Monoclinic In3PAs2 from first principles

The starting structure is that of InAs (F-43m), with 1/3 of the As replaced by P in one ordered arrangement.

Method
Structure relaxed by LDA in the program GPAW. Also run on that structure: SCAN (VASP). Relaxed separately: the machine-learned potential SevenNet-l3i5+D3(BJ).

Computing times, on virtual CPUs of a shared server
Method | k-points | One run
LDA (GPAW) | 5×5×3 | 2.5 min on 4 CPUs
SCAN (VASP) | 5×5×3 | not given
SevenNet-l3i5+D3(BJ) | n/a | under 1 s on 1 CPU
One run is the wall time to compute the 12-atom cell from scratch, at fixed geometry with those k-points, plus any analysis of its bands, orbitals and charges, which differs between methods.

The formation energy's elemental references include orthorhombic P.

Properties
Property | LDA | SevenNet-l3i5+D3(BJ) | SCAN
Band gap (eV) | 0.00 | n/a | 0.46
Formation energy (eV/atom) | −0.215 | −0.182 | n/a
Volume per atom (Å³) | 26.30 | 27.58 | n/a
Bulk modulus (GPa) | 64 | 57 | n/a

It has no band gap in LDA.

Experiment
The measured band gap is 0.704 eV at 0 K (Wei, 2011; on samples of about this composition whose sites are disordered), while LDA gives 0.00 eV.

Stability
At 0 K, LDA finds no imaginary vibration at the zone centre.

Structure
{"space_group": "C2 (No. 5)", "abc_angstrom": [13.295, 5.942, 8.421], "angles": [90, 108.4, 90], "sites": [["P", "4c", 0.1666, 0.1661, 0.0812], ["As", "4c", 0.1672, 0.1661, 0.5855], ["As", "4c", 0.4995, 0.1673, 0.2456], ["In", "4c", 0.3294, 0.4148, 0.1594], ["In", "4c", 0.1668, 0.9238, 0.3279], ["In", "2b", 0, 0.4209, 0.5], ["In", "2a", 0, 0.4029, 0]]}